Relaxed structures: MnNbP2

Hydrostatic pressure was applied to MnNbP2. The atoms and the lattice relaxed at each pressure.

MnNbP2 (P-3m1), at 1.5 GPa, spin-polarized, relaxed in PBE (GPAW):
{"group": "P-3m1", "cell": {"a": 3.304, "c": 6.065}, "sites": [["Mn", "1b", 0, 0, 0.5], ["Nb", "1a", 0, 0, 0], ["P", "2d", "1/3", "2/3", 0.2763]]}

MnNbP2 (P-3m1), at 3 GPa, spin-polarized, relaxed in PBE (GPAW):
{"group": "P-3m1", "cell": {"a": 3.29, "c": 6.058}, "sites": [["Mn", "1b", 0, 0, 0.5], ["Nb", "1a", 0, 0, 0], ["P", "2d", "1/3", "2/3", 0.2765]]}

MnNbP2 (P-3m1), at 4.5 GPa, spin-polarized, relaxed in PBE (GPAW):
{"group": "P-3m1", "cell": {"a": 3.276, "c": 6.052}, "sites": [["Mn", "1b", 0, 0, 0.5], ["Nb", "1a", 0, 0, 0], ["P", "2d", "1/3", "2/3", 0.2768]]}
